Relaxed structures: MgCu2O3

In MgCu2O3, every Cu atom was replaced by Fe or Ni. Each began in the structure of MgCu2O3, and the atoms and the lattice relaxed within its symmetry.

MgFe2O3 (Immm), spin-polarized, relaxed in r2SCAN (VASP):
{"group": "Immm", "cell": {"a": 2.967, "b": 4.199, "c": 9.171}, "sites": [["Fe", "4j", 0, 0.5, 0.1731], ["Mg", "2b", 0, 0.5, 0.5], ["O", "2c", 0, 0, 0.5], ["O", "4i", 0, 0, 0.1567]]}

MgNi2O3 (Immm), spin-polarized, relaxed in PBEsol (VASP):
{"group": "Immm", "cell": {"a": 2.967, "b": 4.164, "c": 8.78}, "sites": [["Mg", "2b", 0, 0.5, 0.5], ["Ni", "4j", 0, 0.5, 0.1695], ["O", "2c", 0, 0, 0.5], ["O", "4i", 0, 0, 0.168]]}

MgFe2O3 (Immm), held on the lattice of MgCu2O3, spin-polarized, relaxed in r2SCAN (VASP):
{"group": "Immm", "cell": {"a": 3.166, "b": 4.025, "c": 9.337}, "sites": [["Fe", "4j", 0, 0.5, 0.1715], ["Mg", "2b", 0, 0.5, 0.5], ["O", "2c", 0, 0, 0.5], ["O", "4i", 0, 0, 0.1567]]}

MgFe2O3 (Immm), held on the lattice of MgCu2O3, spin-polarized, relaxed in PBEsol (VASP):
{"group": "Immm", "cell": {"a": 3.18, "b": 4.021, "c": 9.319}, "sites": [["Fe", "4j", 0, 0.5, 0.1736], ["Mg", "2b", 0, 0.5, 0.5], ["O", "2c", 0, 0, 0.5], ["O", "4i", 0, 0, 0.1572]]}
